Computed properties of LiNa2CuSe2 (P-6m2)

LiNa2CuSe2 was built from LiAg2CuSe2 (P-6m2; itself made from KCuSe by substitution) by replacing Ag by Na.

The geometry is from PBEsol (Quantum ESPRESSO, 50 Ry cutoff) under symmetry constraints. Single-point runs followed with r2SCAN (our DFT code). Values from the machine-learned potential PET-OMAD-S follow a separate relaxation.

Computing times, on virtual CPUs of a shared Intel Xeon (Granite Rapids) server
Method | k-points | One run
PBEsol (Quantum ESPRESSO) | 10×10×6 | 89 s on 6 CPUs
r2SCAN (our DFT code) | 10×10×6 | not given
PET-OMAD-S | n/a | under 1 s on 1 CPU
One run is the wall time to compute the 6-atom cell from scratch, at fixed geometry with those k-points, plus any analysis of its bands, orbitals and charges, which differs between methods.

The cell's proportions changed by 41% as it relaxed.

data_LiNa2CuSe2
_symmetry_space_group_name_H-M 'P-6m2'
_symmetry_Int_Tables_number 187
_cell_length_a 4.148
_cell_length_b 4.148
_cell_length_c 7.894
_cell_angle_alpha 90
_cell_angle_beta 90
_cell_angle_gamma 120
loop_
_atom_site_label
_atom_site_fract_x
_atom_site_fract_y
_atom_site_fract_z
Li1 0 0 0.5
Cu1 0.3333 0.6667 0
Se1 0 0 0
Se2 0.3333 0.6667 0.5
Na1 0.6667 0.3333 0.2527

Method | Band gap (eV) | Formation energy (eV/atom) | Volume per atom (Å³) | Bulk modulus (GPa)
PBEsol | 0.28 | −0.838 | 19.60 | n/a
PET-OMAD-S | n/a | −0.840 | 19.72 | 34
r2SCAN | 0.79 | n/a | n/a | n/a

The PBEsol gap is so narrow that the bands may be crossed or inverted.

At 0 K, PET-OMAD-S finds no imaginary vibration in a supercell of 24 atoms.